Relaxed structures: Na2S

Films of Na2S with (001) faces were cut to different thicknesses. Each has the bulk's composition, and bare surfaces. The in-plane lattice was held at the bulk's, and all atoms relaxed.

Na2S (Pnma), relaxed in PBEsol (VASP):
{"group": "Pnma", "cell": {"a": 7.06, "b": 4.27, "c": 8.324}, "sites": [["Na", "4c", 0.0242, 0.25, 0.8309], ["Na", "4c", 0.146, 0.25, 0.4285], ["S", "4c", 0.2469, 0.75, 0.6146]]}

The (001) surface of Na2S (Pnma), 4.2 Å film, relaxed in PBEsol (VASP):
6
Lattice="7.0605 0 0 0 4.27 0 0 0 15.8152" pbc="T T F"
Na 6.585 1.067 6.723
Na 2.785 3.202 6.973
S 5.323 3.202 7.621
S 1.737 1.067 8.194
Na 4.275 1.067 8.843
Na 0.476 3.202 9.092

The (001) surface of Na2S (Pnma), 8.3 Å film, relaxed in PBEsol (VASP):
12
Lattice="7.0605 0 0 0 4.27 0 0 0 19.9774" pbc="T T F"
Na 6.819 1.067 6.657
Na 2.692 3.202 7.225
S 5.353 3.202 7.178
Na 4.554 1.067 8.634
S 1.775 1.067 8.654
Na 7.049 3.202 9.301
Na 3.519 3.202 10.676
Na 1.023 1.067 11.343
S 5.306 1.067 11.324
S 1.822 3.202 12.799
Na 6.222 3.202 12.753
Na 3.289 1.067 13.32

The (001) surface of Na2S (Pnma), 12.5 Å film, relaxed in PBEsol (VASP):
18
Lattice="7.0605 0 0 0 4.27 0 0 0 24.1396" pbc="T T F"
Na 6.775 1.067 6.654
S 5.29 3.202 7.122
Na 2.615 3.202 7.251
Na 4.484 1.067 8.566
S 1.719 1.067 8.708
Na 6.9 3.202 9.332
Na 3.437 3.202 10.676
S 5.304 1.067 11.196
Na 1.031 1.067 11.394
Na 6.029 3.202 12.746
S 1.757 3.202 12.944
Na 3.623 1.067 13.463
Na 0.161 1.067 14.807
S 5.342 3.202 15.431
Na 2.577 3.202 15.574
Na 4.445 1.067 16.889
S 1.77 1.067 17.018
Na 0.285 3.202 17.486

The (001) surface of Na2S (Pnma), 16.6 Å film, relaxed in PBEsol (VASP):
24
Lattice="7.0605 0 0 0 4.27 0 0 0 28.3018" pbc="T T F"
Na 6.808 1.067 6.648
S 5.321 3.202 7.105
Na 2.646 3.202 7.256
Na 4.513 1.067 8.553
S 1.75 1.067 8.717
Na 6.925 3.202 9.318
Na 3.466 3.202 10.689
S 5.34 1.067 11.169
Na 1.076 1.067 11.409
Na 6.074 3.202 12.696
S 1.783 3.202 12.98
Na 3.721 1.067 13.493
Na 0.191 1.067 14.809
S 5.314 3.202 15.322
Na 2.543 3.202 15.606
Na 4.606 1.067 16.893
S 1.81 1.067 17.133
Na 6.996 3.202 17.613
Na 3.395 3.202 18.984
S 5.28 1.067 19.585
Na 0.983 1.067 19.749
Na 6.177 3.202 21.046
S 1.791 3.202 21.196
Na 3.278 1.067 21.654
